Computed properties of Na3AlAsP (C2/m)

Na3AlAsP was derived from Na3AlAs2 (Ibam) by replacing 50% of the As by P in an ordered pattern.

Method
Our DFT code relaxed the cell in r2SCAN, with our DFT code's soft PAW datasets, plane waves to 500 eV, Gaussian smearing of 0.02 eV. That geometry also served for the hybrid HSE06 (our DFT code). A copy was also relaxed with PBEsol (our DFT code).

Computing times, on virtual CPUs of a shared AMD EPYC server
Method | k-points | One run
r2SCAN (our DFT code) | 5×5×5 | 68 s on 1 CPU
PBEsol (our DFT code) | 5×5×5 | 43 s on 1 CPU
r2SCAN+D3(BJ)-ATM (our DFT code) | 5×5×5 | 39 s on 1 CPU
HSE06 (our DFT code) | 3×3×3 | 51 s on 1 CPU
HSEsol (our DFT code) | 3×3×3 | 52 s on 1 CPU
One run is the wall time to compute the 12-atom cell from scratch, at fixed geometry with those k-points, plus any analysis of its bands, orbitals and charges, which differs between methods.

The formation energy's elemental references include orthorhombic P.

Structure
The crystal is monoclinic (C2/m). Its primitive cell in POSCAR format:
Na3AlAsP
1.0
-3.3917 6.6912 3.0445
3.3917 -6.6912 3.0445
3.4299 6.7105 -3.0445
Na Al As P
6 2 2 2
Direct
0.7465 0.7465 0
0.2535 0.2535 0
0.8087 0.6936 0.5023
0.1913 0.3064 0.4977
0.688 0.1857 0.8737
0.312 0.8143 0.1263
0.7447 0.2447 0.5
0.2553 0.7553 0.5
0.1051 0.7013 0.8064
0.8949 0.2987 0.1936
0.4001 0.1977 0.5978
0.5999 0.8023 0.4022

Properties
Property | Method and value
Band gap (eV) | r2SCAN gives 1.73, HSE06 gives 1.91, PBEsol gives 1.14
Formation energy (eV/atom) | r2SCAN gives −0.659, PBEsol gives −0.499
Volume per atom (Å³) | r2SCAN gives 23.19, PBEsol gives 23.08
Mean static permittivity | r2SCAN gives 16.2

In r2SCAN the gap is indirect; the valence edge is mainly As p and P p; the conduction edge is mainly Na s, P s and As s. The machine-learned potential PET-OMAD-S+D3(BJ) disagrees on the volume per atom, giving 21.09 Å³. SCAN+rVV10 in the program VASP has no result, as its relaxation didn't settle in 14 steps.

Stability
At 0 K, r2SCAN finds no imaginary vibration at the zone centre.